Relaxed structures: Hf6ZrTi2

Films of Hf6ZrTi2 were cut with (10-10) or (11-20) faces. Each has the bulk's composition, and bare surfaces. Indices refer to the conventional cell of the ordered crystal (P6/mmm). The in-plane lattice was held at the bulk's, and all atoms relaxed.

Hf6ZrTi2 (P6/mmm), relaxed in PBEsol:
{"group": "P6/mmm", "cell": {"a": 4.848, "c": 9.084}, "sites": [["Hf", "2e", 0, 0, 0.3381], ["Hf", "4h", "1/3", "2/3", 0.1729], ["Ti", "2d", "1/3", "2/3", 0.5], ["Zr", "1a", 0, 0, 0]]}

The (10-10) surface of Hf6ZrTi2 (P6/mmm), 8.4 Å film, relaxed in r2SCAN:
18
Lattice="4.9041 0 0 0 9.1728 0 0 0 19.9983" pbc="T T F"
Hf 0 1.514 6.33
Hf 0 7.659 6.33
Ti 0 4.586 7.199
Hf 2.452 2.92 7.683
Hf 2.452 6.253 7.683
Zr 2.452 0 7.942
Hf 0 1.73 9.151
Hf 0 7.443 9.151
Ti 0 4.586 9.981
Ti 2.452 4.586 10.018
Hf 2.452 1.73 10.847
Hf 2.452 7.443 10.847
Zr 0 0 12.056
Hf 0 2.92 12.316
Hf 0 6.253 12.316
Ti 2.452 4.586 12.799
Hf 2.452 1.514 13.668
Hf 2.452 7.659 13.668

The (10-10) surface of Hf6ZrTi2 (P6/mmm), 8.4 Å film, relaxed in PBEsol:
18
Lattice="4.8485 0 0 0 9.0839 0 0 0 19.9983" pbc="T T F"
Hf 0 1.493 6.369
Hf 0 7.591 6.369
Ti 0 4.542 7.234
Hf 2.424 2.902 7.729
Hf 2.424 6.182 7.729
Zr 2.424 0 7.886
Hf 0 1.681 9.171
Hf 0 7.403 9.171
Ti 0 4.542 9.955
Ti 2.424 4.542 10.044
Hf 2.424 1.681 10.827
Hf 2.424 7.403 10.827
Zr 0 0 12.112
Hf 0 2.902 12.27
Hf 0 6.182 12.27
Ti 2.424 4.542 12.764
Hf 2.424 1.493 13.629
Hf 2.424 7.591 13.629

The (11-20) surface of Hf6ZrTi2 (P6/mmm), 9.7 Å film, relaxed in r2SCAN:
36
Lattice="9.1728 0 0 0 8.4942 0 0 0 20.2728" pbc="T T F"
Hf 1.565 1.451 6.356
Hf 7.607 1.451 6.356
Hf 1.565 7.043 6.356
Hf 7.607 7.043 6.356
Zr 0 4.247 6.647
Hf 3.119 4.247 6.742
Hf 6.054 4.247 6.742
Ti 4.586 1.462 6.758
Ti 4.586 7.032 6.758
Zr 0 0 8.721
Hf 3.065 0 8.779
Hf 6.108 0 8.779
Hf 1.575 2.811 8.878
Hf 7.598 2.811 8.878
Hf 1.575 5.684 8.878
Hf 7.598 5.684 8.878
Ti 4.586 2.92 8.985
Ti 4.586 5.574 8.985
Ti 4.586 1.327 11.288
Ti 4.586 7.167 11.288
Hf 1.575 1.437 11.395
Hf 7.598 1.437 11.395
Hf 1.575 7.058 11.395
Hf 7.598 7.058 11.395
Hf 3.065 4.247 11.494
Hf 6.108 4.247 11.494
Zr 0 4.247 11.551
Hf 3.119 0 13.531
Hf 6.054 0 13.531
Ti 4.586 2.785 13.515
Ti 4.586 5.709 13.515
Zr 0 0 13.626
Hf 1.565 2.796 13.917
Hf 7.607 2.796 13.917
Hf 1.565 5.698 13.917
Hf 7.607 5.698 13.917

The (11-20) surface of Hf6ZrTi2 (P6/mmm), 9.7 Å film, relaxed in PBEsol:
36
Lattice="9.0839 0 0 0 8.3978 0 0 0 20.2728" pbc="T T F"
Hf 1.556 1.434 6.396
Hf 7.528 1.434 6.396
Hf 1.556 6.964 6.396
Hf 7.528 6.964 6.396
Zr 0 4.199 6.687
Ti 4.542 1.442 6.807
Hf 3.086 4.199 6.775
Hf 5.998 4.199 6.775
Ti 4.542 6.956 6.807
Zr 0 0 8.716
Hf 3.034 0 8.799
Hf 6.05 0 8.799
Hf 1.563 2.775 8.89
Hf 7.521 2.775 8.89
Hf 1.563 5.623 8.89
Hf 7.521 5.623 8.89
Ti 4.542 2.894 9.005
Ti 4.542 5.504 9.005
Ti 4.542 1.305 11.268
Ti 4.542 7.093 11.268
Hf 1.563 1.424 11.383
Hf 7.521 1.424 11.383
Hf 1.563 6.974 11.383
Hf 7.521 6.974 11.383
Hf 3.034 4.199 11.474
Hf 6.05 4.199 11.474
Zr 0 4.199 11.557
Hf 3.086 0 13.498
Hf 5.998 0 13.498
Ti 4.542 2.757 13.466
Ti 4.542 5.641 13.466
Zr 0 0 13.586
Hf 1.556 2.765 13.877
Hf 7.528 2.765 13.877
Hf 1.556 5.632 13.877
Hf 7.528 5.632 13.877
